Monoclinic InGaSe2 from first principles

This crystal was built from InGaTe2 (P2/m; itself made from InTe by substitution) by replacing Te by Se.

We optimised the atoms and lattice with plane-wave PBE in VASP, keeping the symmetry. For comparison we relaxed it with the machine-learned potential SevenNet-l3i5.

Computing times, on virtual CPUs of a shared server
Method | k-points | One run
PBE (VASP) | 4×7×3 | 2.7 min on 2 CPUs
TPSS (VASP) | 4×7×3 | 2.2 min on 8 CPUs
SevenNet-l3i5 | n/a | under 1 s on 1 CPU
One run is the wall time to compute the 12-atom cell from scratch, at fixed geometry with those k-points, plus any analysis of its bands, orbitals and charges, which differs between methods.

The density of states is a broadened average over interpolated bands, and can be 20% or more from the value at the Fermi level itself.

Method | Formation energy (eV/atom) | Volume per atom (Å³) | Bulk modulus (GPa) | Density of states within 0.4 eV of E_F (states/eV per atom)
PBE | −0.397 | 23.97 | n/a | 0.38
SevenNet-l3i5 | −0.405 | 24.47 | 43 | n/a

It has no band gap in PBE, and the states at the Fermi level are mainly Se p and Ga s.

At 0 K, SevenNet-l3i5 finds no imaginary vibration in a supercell of 24 atoms.

The crystal is monoclinic, P2/m (No. 10), with a = 7.033 Å, b = 4.077 Å, c = 10.033 Å, β = 90.1°. Its sites are Ga 1a (0, 0, 0), 2n (0.164, 1/2, 0.3415); In 2m (0.668, 0, 0.3283), 1e (1/2, 1/2, 0); Se 2m (0.335, 0, 0.1625), 1h (1/2, 1/2, 1/2), 2n (0.833, 1/2, 0.1661), 1c (0, 0, 1/2).